Relaxed structures: Li3Ba2NbN4

One point defect at a time was put into Li3Ba2NbN4: Nb vacancy; Ba vacancy. The perfect cell has 60 atoms. Its lattice was held, and the atoms relaxed.

Li3Ba2NbN4 (C2/c), relaxed in r2SCAN:
{"group": "C2/c", "cell": {"a": 11.246, "b": 5.653, "c": 11.048, "beta": 118.75}, "sites": [["Ba", "8f", 0.1518, 0.2821, 0.1113], ["Li", "4e", 0, 0.1146, 0.25], ["Li", "8f", 0.1777, 0.2077, 0.5439], ["N", "8f", 0.0776, 0.161, 0.6623], ["N", "8f", 0.1376, 0.4282, 0.3872], ["Nb", "4e", 0, 0.3643, 0.75]]}

Li3Ba2NbN4 (C2/c), relaxed in r2SCAN+D3(BJ):
{"group": "C2/c", "cell": {"a": 11.201, "b": 5.596, "c": 10.978, "beta": 118.8}, "sites": [["Ba", "8f", 0.1536, 0.2882, 0.1131], ["Li", "4e", 0, 0.1202, 0.25], ["Li", "8f", 0.174, 0.2007, 0.5394], ["N", "8f", 0.0757, 0.1566, 0.6599], ["N", "8f", 0.1388, 0.4287, 0.3864], ["Nb", "4e", 0, 0.3609, 0.75]]}

A neutral Ba vacancy in Li3Ba2NbN4 (C2/c), 60-atom cell, spin-polarized, relaxed in r2SCAN:
59
Lattice="5.6232 8.4789 0.0001 -5.6232 8.4789 -0.0001 -5.3146 0 9.6859" pbc="T T T"
Li -3.832 9.65 0.382
Li 1.66 12.472 0.429
Li 1.788 6.859 0.47
N -2.175 8.68 0.921
N -2.292 3.103 1.065
Ba 1.11 4.043 1.104
Ba -4.485 6.928 1.085
Ba 1.125 9.719 1.063
N -2.127 14.611 1.1
N 0.037 6.549 1.6
N -5.551 9.5 1.591
N -0.014 12.244 1.601
Nb -1.346 2.096 2.428
Nb -1.321 7.727 2.366
Nb -1.341 13.422 2.42
Li -1.362 16.329 2.415
Li -1.307 5.047 2.493
Li -1.196 10.77 2.577
N -2.716 6.571 3.178
N 3 9.371 3.299
N -2.702 12.274 3.277
N -0.506 9.074 3.532
N -0.672 3.422 3.703
Ba -3.779 4.081 3.784
Ba 1.77 6.9 3.848
Ba -3.671 9.671 3.794
N -0.49 14.537 3.765
Li 1.191 9.708 4.356
Li -4.552 12.456 4.445
Li -4.379 6.851 4.475
Li -6.558 7.349 5.228
Li -1.031 4.956 5.326
Li -0.891 9.713 5.415
N -4.874 8.206 5.869
Ba -7.13 10.185 5.901
Ba -1.555 12.778 5.86
N -4.779 2.249 6.023
N -4.724 13.592 6.026
N -2.742 4.694 6.432
N -8.284 7.523 6.429
N -2.681 10.424 6.392
Li -3.297 6.54 7.006
Li -3.945 0.619 7.231
Nb -3.989 9.251 7.241
Li -4.033 11.941 7.227
Nb -4.045 3.531 7.306
Nb -3.988 14.863 7.295
N -5.298 10.424 8.117
N -5.507 4.438 8.237
N 0.362 7.565 8.274
Ba -6.298 7.067 8.514
N -3.202 8.05 8.575
Ba -0.852 10.013 8.599
N -8.707 10.951 8.623
Ba -6.491 12.893 8.57
N -3.171 13.763 8.654
Li -1.477 7.266 9.175
Li -7.037 10.032 9.204
Li -7.183 4.372 9.311

A neutral Ba vacancy in Li3Ba2NbN4 (C2/c), 60-atom cell, spin-polarized, relaxed in PBEsol:
59
Lattice="5.597 8.3756 -0.0059 -5.597 8.3756 0.0059 -5.3002 0 9.5689" pbc="T T T"
Li -3.864 9.431 0.27
Li 1.61 12.239 0.331
Li 1.765 6.712 0.39
N -2.186 8.567 0.948
N -2.306 3.046 1.071
Ba 1.116 3.933 1.101
Ba -4.45 6.779 1.102
Ba 1.139 9.54 1.08
N -2.129 14.392 1.066
N 0.027 6.419 1.54
N -0.038 12.021 1.549
N -5.541 9.324 1.555
Nb -1.343 2.016 2.404
Li -1.325 4.905 2.437
Nb -1.313 7.578 2.357
Nb -1.341 13.204 2.38
Li -1.352 16.067 2.364
Li -1.205 10.556 2.529
N -2.671 6.405 3.187
N 2.999 9.19 3.29
N -2.697 12.086 3.26
N -0.447 8.894 3.505
N -0.637 3.318 3.666
Ba -3.799 3.963 3.707
Ba -3.692 9.527 3.718
N -0.461 14.318 3.706
Ba 1.75 6.76 3.772
Li 1.224 9.517 4.375
Li -4.321 6.698 4.498
Li -4.537 12.266 4.467
Li -6.55 7.331 5.087
Li -1.091 5.03 5.191
Li -0.909 9.624 5.326
N -4.87 8.144 5.8
Ba -1.547 12.677 5.805
N -4.8 2.282 5.941
Ba -7.088 10.118 5.869
N -4.764 13.503 5.951
N -2.753 4.699 6.318
N -8.252 7.494 6.328
N -2.685 10.352 6.284
Li -3.289 6.516 6.952
Li -3.924 0.685 7.161
Nb -4.042 3.548 7.213
Nb -3.977 9.194 7.159
Li -3.998 11.883 7.168
Nb -3.988 14.756 7.214
N -5.267 10.363 8.056
N -5.477 4.453 8.168
N 0.416 7.574 8.225
Ba -6.304 7.026 8.396
Ba -6.487 12.792 8.424
N -3.064 2.47 8.5
N -3.165 8.003 8.479
Ba -0.861 9.928 8.469
N -3.153 13.608 8.528
Li -1.431 7.239 9.106
Li -6.991 9.993 9.193
Li -7.147 4.371 9.257

A neutral Ba vacancy in Li3Ba2NbN4 (C2/c), 60-atom cell, spin-polarized, relaxed in r2SCAN+D3(BJ):
59
Lattice="5.6004 8.3936 0.0014 -5.6004 8.3936 -0.0014 -5.2908 0 9.6187" pbc="T T T"
Li -3.835 9.516 0.337
Li 1.77 6.753 0.423
Li 1.627 12.296 0.371
N -2.166 8.647 0.977
N -2.287 3.097 1.084
Ba 1.108 3.973 1.105
Ba -4.46 6.821 1.101
Ba 1.134 9.578 1.075
N -2.129 14.458 1.09
N 0.028 6.467 1.555
N -5.537 9.369 1.56
N -0.037 12.079 1.552
Nb -1.336 2.051 2.417
Li -1.332 4.942 2.444
Nb -1.309 7.626 2.373
Nb -1.34 13.258 2.393
Li -1.355 16.133 2.388
Li -1.226 10.591 2.504
N -2.687 6.455 3.192
N 3 9.247 3.302
N -2.702 12.132 3.265
N -0.461 8.94 3.535
N -0.638 3.361 3.682
Ba -3.794 3.975 3.732
N -0.467 14.375 3.722
Ba 1.763 6.79 3.801
Ba -3.676 9.549 3.755
Li 1.219 9.551 4.385
Li -4.331 6.722 4.496
Li -4.525 12.306 4.451
Li -6.535 7.313 5.143
Li -1.059 4.97 5.236
Li -0.895 9.629 5.373
N -4.851 8.111 5.843
Ba -1.539 12.685 5.827
Ba -7.088 10.117 5.885
N -4.779 2.252 5.979
N -4.738 13.487 5.981
N -2.669 10.346 6.329
N -2.744 4.688 6.353
N -8.249 7.481 6.366
Li -3.285 6.511 6.956
Li -3.912 0.66 7.206
Nb -4.031 3.531 7.248
Nb -3.963 9.18 7.194
Li -4.001 11.863 7.196
Nb -3.977 14.749 7.239
N -5.26 10.348 8.084
N -5.478 4.434 8.195
N 0.38 7.534 8.245
Ba -6.279 7.039 8.442
N -3.064 2.448 8.541
N -3.162 7.985 8.52
Ba -0.849 9.943 8.529
Ba -6.469 12.813 8.478
N -3.157 13.619 8.574
Li -1.447 7.233 9.147
Li -6.986 9.997 9.2
Li -7.145 4.371 9.278
